Relaxed structures: HgI2

In a sheet of HgI2, one Hg atom in 8 was replaced by Al, Cd or In. All runs used one cell of 24 atoms, in which the atoms and the in-plane lattice relaxed.

A sheet of HgI2, relaxed in r2SCAN (our DFT code):
24
Lattice="8.9388 8.9388 0 -8.9388 8.9388 0 0 0 19.817" pbc="T T F"
I 0 0 6.601
I 0 4.469 6.603
I 0 8.939 6.601
I 0 13.408 6.603
Hg 0 2.221 8.357
Hg 0 6.718 8.357
Hg 0 11.16 8.357
Hg 0 15.657 8.357
I -2.353 2.353 9.909
I 2.353 2.353 9.909
I -6.586 6.586 9.909
I -2.353 6.586 9.909
I 2.353 6.586 9.909
I 6.586 6.586 9.909
I -2.353 11.292 9.909
I 2.353 11.292 9.909
Hg -6.718 8.939 11.46
Hg -2.221 8.939 11.46
Hg 2.221 8.939 11.46
Hg 6.718 8.939 11.46
I 0 0 13.216
I -4.469 8.939 13.214
I 0 8.939 13.216
I 4.469 8.939 13.214

A sheet of HgI2, relaxed in PBEsol (our DFT code):
24
Lattice="8.7917 8.7917 0 -8.7917 8.7917 0 0 0 19.817" pbc="T T F"
I 0 0 6.633
I 0 4.396 6.615
I 0 8.792 6.633
I 0 13.187 6.615
Hg 0 2.192 8.377
Hg 0 6.599 8.377
Hg 0 10.984 8.377
Hg 0 15.391 8.377
I -2.334 2.334 9.909
I 2.334 2.334 9.909
I -6.457 6.457 9.909
I -2.334 6.457 9.909
I 2.334 6.457 9.909
I 6.457 6.457 9.909
I -2.334 11.126 9.909
I 2.334 11.126 9.909
Hg -6.599 8.792 11.441
Hg -2.192 8.792 11.441
Hg 2.192 8.792 11.441
Hg 6.599 8.792 11.441
I 0 0 13.184
I -4.396 8.792 13.202
I 0 8.792 13.184
I 4.396 8.792 13.202

A sheet of HgI2, relaxed in HSEsol (our DFT code):
24
Lattice="8.7992 8.7992 0 -8.7992 8.7992 0 0 0 19.817" pbc="T T F"
I 0 0 6.648
I 0 4.4 6.645
I 0 8.799 6.648
I 0 13.199 6.645
Hg 0 2.189 8.375
Hg 0 6.61 8.375
Hg 0 10.988 8.375
Hg 0 15.409 8.375
I -2.318 2.318 9.909
I 2.318 2.318 9.909
I -6.481 6.481 9.909
I -2.318 6.481 9.909
I 2.318 6.481 9.909
I 6.481 6.481 9.909
I -2.318 11.117 9.909
I 2.318 11.117 9.909
Hg -6.61 8.799 11.442
Hg -2.189 8.799 11.442
Hg 2.189 8.799 11.442
Hg 6.61 8.799 11.442
I 0 0 13.169
I -4.4 8.799 13.172
I 0 8.799 13.169
I 4.4 8.799 13.172

A sheet of HgI2, relaxed in HSE06 (VASP):
24
Lattice="8.9692 8.9692 0 -8.9692 8.9692 0 0 0 19.817" pbc="T T F"
I 0 0 6.595
I 0 4.485 6.617
I 0 8.969 6.595
I 0 13.454 6.617
Hg 0 2.223 8.34
Hg 0 6.747 8.34
Hg 0 11.192 8.34
Hg 0 15.716 8.34
I -2.338 2.338 9.909
I 2.338 2.338 9.909
I -6.632 6.632 9.909
I -2.338 6.632 9.909
I 2.338 6.632 9.909
I 6.632 6.632 9.909
I -2.338 11.307 9.909
I 2.338 11.307 9.909
Hg -6.747 8.969 11.477
Hg -2.223 8.969 11.477
Hg 2.223 8.969 11.477
Hg 6.747 8.969 11.477
I 0 0 13.222
I -4.485 8.969 13.2
I 0 8.969 13.222
I 4.485 8.969 13.2

Al substituting for Hg in a sheet of HgI2, 1 in 8, relaxed in r2SCAN (our DFT code):
24
Lattice="8.8984 8.8854 0 -8.8984 8.8854 0 0 0 19.817" pbc="T T F"
I -0.315 8.885 6.41
I -0.645 4.379 6.646
I -0.645 13.392 6.646
I 8.554 8.885 6.763
Hg 0.175 6.683 8.104
Hg 0.175 11.088 8.104
Hg -0.253 2.239 8.494
Hg -0.253 15.531 8.494
I 2.404 6.425 9.638
I 2.404 11.346 9.638
I 2.3 2.425 9.736
I 2.3 15.346 9.736
I -2.279 6.777 9.927
I -2.279 10.994 9.927
I -2.306 2.347 10.405
I -2.306 15.424 10.405
Hg -6.686 8.885 11.109
Al -2.117 8.885 11.379
Hg 2.901 8.885 11.351
Hg 6.873 8.885 12.018
I -4.209 8.885 12.89
I -0.081 8.885 12.86
I -8.433 8.885 13.343
I 4.723 8.885 13.78

Al substituting for Hg in a sheet of HgI2, 1 in 8, relaxed in PBEsol (our DFT code):
24
Lattice="8.7434 8.7987 0 -8.7434 8.7987 0 0 0 19.817" pbc="T T F"
I 0.008 8.799 6.617
I -0.546 4.37 6.674
I -0.546 13.228 6.674
I -8.737 8.799 6.804
Hg 0.131 6.556 8.281
Hg 0.131 11.041 8.281
Hg -0.154 2.226 8.508
Hg -0.154 15.371 8.508
I 2.247 2.613 9.902
I 2.321 6.154 9.877
I 2.321 11.443 9.877
I 2.247 14.985 9.902
I -2.283 6.695 9.954
I -2.283 10.902 9.954
I 6.384 6.522 10.191
I 6.384 11.075 10.191
Hg -6.558 8.799 10.962
Hg 2.646 8.799 10.965
Al -2.088 8.799 11.427
Hg 6.713 8.799 11.886
I 0.002 8.799 12.827
I -4.137 8.799 12.934
I -8.404 8.799 13.254
I 4.352 8.799 13.353

Al substituting for Hg in a sheet of HgI2, 1 in 8, relaxed in HSE06 (VASP):
24
Lattice="9.1181 8.919 0 -9.1181 8.919 0 0 0 19.817" pbc="T T F"
I -0.257 8.919 6.5
I -0.531 4.457 6.647
I -0.531 13.381 6.647
I 8.774 8.919 6.661
Hg 0.254 6.713 8.168
Hg 0.254 11.125 8.168
Hg -0.193 2.226 8.401
Hg -0.193 15.612 8.401
I 2.37 2.364 9.603
I 2.37 15.474 9.603
I 2.384 6.504 9.821
I 2.384 11.334 9.821
I -2.279 6.816 9.968
I -2.279 11.022 9.968
I -2.265 2.347 10.277
I -2.265 15.491 10.277
Hg -6.852 8.919 11.085
Al -2.244 8.919 11.411
Hg 2.574 8.919 11.707
Hg 7.057 8.919 11.89
I -4.407 8.919 12.82
I -0.374 8.919 13.102
I -8.671 8.919 13.218
I 4.918 8.919 13.64

Cd substituting for Hg in a sheet of HgI2, 1 in 8, relaxed in r2SCAN (our DFT code):
24
Lattice="8.9336 8.9394 0 -8.9336 8.9394 0 0 0 19.817" pbc="T T F"
I -0.004 4.47 6.606
I 0.03 8.939 6.588
I 8.927 8.939 6.611
I -0.004 13.409 6.606
Hg -0.008 2.224 8.363
Hg 0.004 6.725 8.352
Hg 0.004 11.154 8.352
Hg -0.008 15.654 8.363
I -2.351 2.357 9.926
I 2.349 2.356 9.911
I -2.355 6.614 9.896
I 2.353 6.583 9.909
I -2.355 11.264 9.896
I 2.353 11.295 9.909
I -2.351 15.522 9.926
I 2.349 15.522 9.911
Hg -6.718 8.939 11.453
Cd -2.224 8.939 11.466
Hg 2.223 8.939 11.455
Hg 6.716 8.939 11.469
I -8.927 8.939 13.222
I -4.452 8.939 13.199
I -0.012 8.939 13.201
I 4.462 8.939 13.218

Cd substituting for Hg in a sheet of HgI2, 1 in 8, relaxed in PBEsol (our DFT code):
24
Lattice="8.781 8.7956 0 -8.781 8.7956 0 0 0 19.817" pbc="T T F"
I -0.001 0 6.638
I -0.004 4.4 6.62
I 0.012 8.796 6.625
I -0.004 13.192 6.62
Hg -0.006 2.195 8.379
Hg 0 6.608 8.375
Hg 0 10.984 8.375
Hg -0.006 15.396 8.379
I 2.333 2.338 9.908
I -6.448 6.457 9.908
I -2.339 6.483 9.903
I 2.332 6.46 9.91
I 6.447 6.461 9.919
I -2.339 11.108 9.903
I 2.332 11.132 9.91
I 6.447 11.13 9.919
Hg -6.585 8.796 11.432
Cd -2.189 8.796 11.44
Hg 2.19 8.796 11.44
Hg 6.595 8.796 11.448
I -8.77 8.796 13.185
I -4.37 8.796 13.188
I -0.014 8.796 13.174
I 4.387 8.796 13.206

Cd substituting for Hg in a sheet of HgI2, 1 in 8, relaxed in HSEsol (our DFT code):
24
Lattice="8.7945 8.802 0 -8.7945 8.802 0 0 0 19.817" pbc="T T F"
I -0.001 4.402 6.648
I 0.009 8.802 6.64
I -0.001 13.202 6.648
I 8.792 8.802 6.653
Hg -0.004 2.192 8.378
Hg 0.001 6.616 8.372
Hg 0.001 10.988 8.372
Hg -0.004 15.412 8.378
I -2.317 2.319 9.918
I 2.316 2.32 9.91
I -2.32 6.5 9.902
I 2.318 6.484 9.907
I 6.478 6.483 9.918
I -2.32 11.104 9.902
I 2.318 11.12 9.907
I 2.316 15.284 9.91
Hg -6.607 8.802 11.437
Cd -2.19 8.802 11.446
Hg 2.19 8.802 11.44
Hg 6.608 8.802 11.447
I -8.789 8.802 13.172
I -4.387 8.802 13.164
I -0.007 8.802 13.162
I 4.395 8.802 13.174

Cd substituting for Hg in a sheet of HgI2, 1 in 8, relaxed in HSE06 (VASP):
24
Lattice="8.9612 8.9664 0 -8.9612 8.9664 0 0 0 19.817" pbc="T T F"
I 0 4.483 6.617
I 0.021 8.966 6.585
I 8.956 8.966 6.6
I 0 13.45 6.617
Hg -0.005 2.224 8.343
Hg 0.003 6.748 8.335
Hg 0.003 11.185 8.335
Hg -0.005 15.709 8.343
I -2.335 2.339 9.92
I 2.336 2.339 9.91
I -2.34 6.646 9.897
I 2.337 6.628 9.909
I -2.34 11.287 9.897
I 2.337 11.305 9.909
I -2.335 15.593 9.92
I 2.336 15.594 9.91
Hg -6.743 8.966 11.474
Cd -2.227 8.966 11.48
Hg 2.221 8.966 11.477
Hg 6.742 8.966 11.484
I -8.957 8.966 13.228
I -4.472 8.966 13.195
I -0.009 8.966 13.215
I 4.477 8.966 13.205

In substituting for Hg in a sheet of HgI2, 1 in 8, relaxed in r2SCAN (our DFT code):
24
Lattice="9.1314 8.9466 0 -9.1314 8.9466 0 0 0 19.817" pbc="T T F"
I 0.043 4.454 6.579
I -9.115 8.947 6.604
I -0.02 8.947 6.6
I 0.043 13.439 6.579
Hg 0.049 6.705 8.329
Hg 0.049 11.188 8.329
Hg 0.003 2.225 8.356
Hg 0.003 15.668 8.356
I 2.341 2.339 9.938
I -2.373 2.368 9.872
I -2.307 6.57 9.91
I 2.412 6.586 9.87
I -2.307 11.324 9.91
I 2.412 11.308 9.87
I -2.373 15.525 9.872
I 2.341 15.554 9.938
Hg 2.358 8.947 11.416
Hg 6.838 8.947 11.408
Hg -7.04 8.947 11.501
In -2.331 8.947 11.64
I 0.154 8.947 13.221
I 4.595 8.947 13.172
I 9.015 8.947 13.24
I -4.794 8.947 13.293

In substituting for Hg in a sheet of HgI2, 1 in 8, relaxed in PBEsol (our DFT code):
24
Lattice="8.794 8.8113 0 -8.794 8.8113 0 0 0 19.817" pbc="T T F"
I 0.123 4.408 6.583
I 8.708 8.811 6.628
I 0.123 13.215 6.583
I -0.334 8.811 6.815
Hg 0.025 2.208 8.348
Hg 0.025 15.415 8.348
Hg -0.006 6.536 8.425
Hg -0.006 11.086 8.425
I -2.282 2.416 9.925
I -6.431 6.509 9.879
I 2.364 6.5 9.892
I -6.431 11.114 9.879
I 2.364 11.123 9.892
I -2.282 15.207 9.925
I -2.278 6.107 10.021
I -2.278 11.516 10.021
In -2.241 8.811 11.227
Hg 6.583 8.811 11.336
Hg -6.671 8.811 11.46
Hg 2.2 8.811 11.477
I -4.41 8.811 13.18
I -0.032 8.811 13.163
I 4.416 8.811 13.189
I 8.751 8.811 13.184

In substituting for Hg in a sheet of HgI2, 1 in 8, relaxed in HSE06 (VASP):
24
Lattice="9.2343 8.9758 0 -9.2343 8.9758 0 0 0 19.817" pbc="T T F"
I 0.03 4.474 6.6
I -9.223 8.976 6.59
I -0.016 8.976 6.591
I 0.03 13.477 6.6
Hg -0.007 2.221 8.337
Hg 0.055 6.739 8.316
Hg 0.055 11.212 8.316
Hg -0.007 15.73 8.337
I -2.38 2.344 9.856
I 2.305 2.325 9.945
I -2.278 6.633 9.927
I 2.411 6.631 9.86
I -2.278 11.318 9.927
I 2.411 11.32 9.86
I -2.38 15.608 9.856
I 2.305 15.626 9.945
Hg 2.387 8.976 11.425
Hg 6.923 8.976 11.421
Hg -7.132 8.976 11.534
In -2.312 8.976 11.698
I 4.654 8.976 13.132
I 0.208 8.976 13.241
I 9.098 8.976 13.234
I -4.86 8.976 13.256
